Crystal record: MgHg2Se3 (Immm)

This crystal was derived from MgCd2Te3 (Immm; itself made from CdTe by substitution) by replacing Te by Se, then replacing Cd by Hg.

How was it computed?
VASP relaxed the cell in PBEsol, with PBE PAW potentials (Mg, Se, Hg), a 450 eV cutoff, Gaussian smearing of 0.1 eV. A copy was also relaxed with the machine-learned potential PET-OMAD-S.

Computing times, on virtual CPUs of a shared server
Method | k-points | One run
PBEsol (VASP) | 9×9×9 | 3 min on 1 CPU
r2SCAN (VASP) | 9×9×9 | 3.6 min on 4 CPUs
PET-OMAD-S | n/a | under 1 s on 1 CPU
One run is the wall time to compute the 6-atom cell from scratch, at fixed geometry with those k-points, plus any analysis of its bands, orbitals and charges, which differs between methods.

A machine-learned potential finds that this structure, once disturbed, distorts and gains at least 67 meV per atom. The density of states is a broadened average over interpolated bands, and can be 20% or more from the value at the Fermi level itself.

Where are the atoms?
data_MgHg2Se3
_symmetry_space_group_name_H-M 'Immm'
_symmetry_Int_Tables_number 71
_cell_length_a 4.002
_cell_length_b 5.544
_cell_length_c 12.08
_cell_angle_alpha 90
_cell_angle_beta 90
_cell_angle_gamma 90
loop_
_atom_site_label
_atom_site_fract_x
_atom_site_fract_y
_atom_site_fract_z
Mg1 0 0 0
Hg1 0 0 0.3341
Se1 0.5 0 0.1572
Se2 0 0.5 0

What does the calculation predict?
Property | Method and value
Formation energy (eV/atom) | PBEsol gives −0.442, PET-OMAD-S gives −0.449
Volume per atom (Å³) | PBEsol gives 22.33, PET-OMAD-S gives 22.14
Bulk modulus (GPa) | PET-OMAD-S gives 64
Density of states at E_F (states/eV per atom) | PBEsol gives 0.34

It has no band gap in PBEsol, and the states at the Fermi level are mainly Se p.

What is known of its stability?
At 0 K, PET-OMAD-S finds it unstable, with imaginary vibration in a supercell of 48 atoms (down to 76i cm⁻¹).